Crystal record: Sn2FeTaO6 (P4/mmm)

This crystal was built from Pb2FeTaO6 (P4/mmm; itself made from PbTiO3 by substitution) by replacing Pb by Sn.

GPAW relaxed the cell in PBEsol, with GPAW's PBE PAW data sets, plane waves to 800 eV, Gaussian smearing of 0.1 eV. A copy was also relaxed with the machine-learned potential PET-OMat-S.

Computing times, on virtual CPUs of a shared server
Method | k-points | One run
PBEsol (GPAW) | 8×8×4 | 2.4 min on 8 CPUs
PET-OMat-S | n/a | under 1 s on 1 CPU
One run is the wall time to compute the 10-atom cell from scratch, at fixed geometry with those k-points, plus any analysis of its bands, orbitals and charges, which differs between methods.

A machine-learned potential finds that this structure, once disturbed, distorts and gains at least 64 meV per atom. The density of states is a broadened average over interpolated bands, and can be 20% or more from the value at the Fermi level itself. PBEsol often misses the gap of magnetic compounds like this one. The spins were started parallel, and another order may lie lower.

data_Sn2FeTaO6
_symmetry_space_group_name_H-M 'P4/mmm'
_symmetry_Int_Tables_number 123
_cell_length_a 3.938
_cell_length_b 3.938
_cell_length_c 7.906
_cell_angle_alpha 90
_cell_angle_beta 90
_cell_angle_gamma 90
loop_
_atom_site_label
_atom_site_fract_x
_atom_site_fract_y
_atom_site_fract_z
O1 0 0.5 0
O2 0.5 0.5 0.2491
O3 0 0.5 0.5
Fe1 0.5 0.5 0
Ta1 0.5 0.5 0.5
Sn1 0 0 0.2109

Property | Method and value
Formation energy (eV/atom) | PBEsol gives −1.708
Spin moment per atom (μB) | PBEsol gives 0.33
Volume per atom (Å³) | PBEsol gives 12.26, PET-OMat-S gives 12.98
Density of states at E_F (states/eV per atom) | PBEsol gives 0.33

It has no band gap in PBEsol, and the states at the Fermi level are mainly Fe d. Local-orbital PBE in the program CP2K has no result, as it didn't converge within the allowed steps.

At 0 K, PET-OMat-S finds it unstable, with imaginary vibration at the zone centre (down to 165i cm⁻¹).